Relaxed structures: LaNi2AsN

In LaNi2AsN, a fraction x of the As atoms was replaced by P. Every composition used one cell of 10 atoms with 2 of these sites, and the atoms and the lattice relaxed.

LaNi2AsN (Cmcm), relaxed in HSE06 (our DFT code):
{"group": "Cmcm", "cell": {"a": 3.661, "b": 11.469, "c": 6.871}, "sites": [["As", "4c", 0, 0.2656, 0.25], ["La", "4c", 0, 0.4628, 0.75], ["N", "4a", 0, 0, 0], ["Ni", "8f", 0, 0.1686, 0.5524]]}

La2Ni4AsPN2 (Amm2), relaxed in HSE06 (our DFT code):
{"group": "Amm2", "cell": {"a": 6.805, "b": 3.63, "c": 11.345}, "sites": [["As", "2a", 0, 0, 0.2667], ["La", "2a", 0, 0, 0.5387], ["La", "2b", 0.5, 0, 0.4621], ["N", "4c", 0.2492, 0, 0.9999], ["Ni", "4c", 0.2083, 0, 0.8271], ["Ni", "4c", 0.3127, 0, 0.1725], ["P", "2b", 0.5, 0, 0.7335]]}

LaNi2PN (Cmcm), relaxed in SOGGA11 (VASP):
{"group": "Cmcm", "cell": {"a": 3.636, "b": 11.319, "c": 6.835}, "sites": [["La", "4c", 0, 0.4643, 0.75], ["N", "4a", 0, 0, 0], ["Ni", "8f", 0, 0.1697, 0.5526], ["P", "4c", 0, 0.2675, 0.25]]}

LaNi2PN (Cmcm), relaxed in HSE06 (our DFT code):
{"group": "Cmcm", "cell": {"a": 3.609, "b": 11.248, "c": 6.701}, "sites": [["La", "4c", 0, 0.4597, 0.75], ["N", "4a", 0, 0, 0], ["Ni", "8f", 0, 0.1759, 0.5553], ["P", "4c", 0, 0.2675, 0.25]]}
